Relaxed structures: InOF

In InOF, every F atom was replaced by H, Cl or Br. Each began in the structure of InOF, and the atoms and the lattice relaxed within its symmetry.

InOH (Fddd), relaxed in PBE:
{"group": "Fddd", "origin": 2, "cell": {"a": 7.534, "b": 7.801, "c": 10.075}, "sites": [["H", "16d", 0, 0, 0.5], ["In", "16f", 0.125, 0.3473, 0.125], ["O", "16g", 0.125, 0.125, 0.2628]]}

InOCl (Fddd), unstable to distortion according to a learned potential, relaxed in PBE:
{"group": "Fddd", "origin": 2, "cell": {"a": 7.609, "b": 9.594, "c": 11.018}, "sites": [["Cl", "16d", 0, 0, 0.5], ["In", "16f", 0.125, 0.2978, 0.125], ["O", "16g", 0.125, 0.125, 0.2554]]}

InOBr (Fddd), unstable to distortion according to a learned potential, relaxed in PBE:
{"group": "Fddd", "origin": 2, "cell": {"a": 8.021, "b": 9.932, "c": 11.379}, "sites": [["Br", "16d", 0, 0, 0.5], ["In", "16f", 0.125, 0.2887, 0.125], ["O", "16g", 0.125, 0.125, 0.2518]]}

InOH (Fddd), held on the lattice of InOF, relaxed in PBE:
{"group": "Fddd", "origin": 2, "cell": {"a": 7.17, "b": 8.503, "c": 10.359}, "sites": [["H", "16d", 0, 0, 0.5], ["In", "16f", 0.125, 0.3414, 0.125], ["O", "16g", 0.125, 0.125, 0.2575]]}
